Computed properties of Ti4Ta4SiGe3 (Amm2)

Ti4Ta4SiGe3 was modelled from ZrTaGe (I4/mmm) by replacing 25% of the Ge by Si in an ordered pattern, then replacing Zr by Ti.

Method
PBEsol: plane-wave DFT (our DFT code), gave the structure
HSE06: hybrid DFT (our DFT code), relaxed for itself
MACE-MPA-0: machine-learned potential, relaxed for itself

Computing times, on virtual CPUs of a shared AMD EPYC server
Method | k-points | One run
PBEsol (our DFT code) | 6×6×6 | 74 s on 1 CPU
rMS-RPBEl (VASP) | 6×6×6 | not given
r2SCAN (our DFT code) | 6×6×6 | 88 s on 1 CPU
HSE06 (our DFT code) | 6×6×6 | 78 s on 8 CPUs
HSE03 (our DFT code) | 6×6×6 | 80 s on 8 CPUs
MACE-MPA-0 | n/a | under 1 s on 1 CPU
One run is the wall time to compute the 12-atom cell from scratch, at fixed geometry with those k-points, plus any analysis of its bands, orbitals and charges, which differs between methods.

HSE06 tends to make a metal's bands too wide and its moments too large, so a GGA is often nearer to measurement. The density of states is a broadened average over interpolated bands, and can be 20% or more from the value at the Fermi level itself.

Structure
{"space_group": "Amm2 (No. 38)", "abc_angstrom": [5.314, 5.314, 14.079], "angles": [90, 90, 90], "sites": [["Si", "2a", 0, 0, 0.6405], ["Ge", "2b", 0.5, 0, 0.1436], ["Ge", "2b", 0.5, 0, 0.8574], ["Ge", "2a", 0, 0, 0.357], ["Ti", "2a", 0, 0, 0.8241], ["Ti", "2b", 0.5, 0, 0.3271], ["Ti", "2b", 0.5, 0, 0.6735], ["Ti", "2a", 0, 0, 0.1732], ["Ta", "8f", 0.2495, 0.2505, 0.0009]]}

Stability
At 0 K, PBEsol finds it unstable, with imaginary vibration at the zone centre (down to 47i cm⁻¹).

Properties
Formation energy (eV/atom): PBEsol gives −0.529, HSE06 gives −0.552, MACE-MPA-0 gives −0.488
Volume per atom (Å³): PBEsol gives 16.57, HSE06 gives 16.81, MACE-MPA-0 gives 17.12
Density of states within 0.4 eV of E_F (states/eV per atom): PBEsol gives 0.61, HSE06 gives 0.43
Highest phonon at Γ (cm⁻¹): PBEsol gives 370, MACE-MPA-0 gives 343

It has no band gap in PBEsol, and the states at the Fermi level are mainly Ti d and Ta d. It has none in HSE06 or HSE03 either.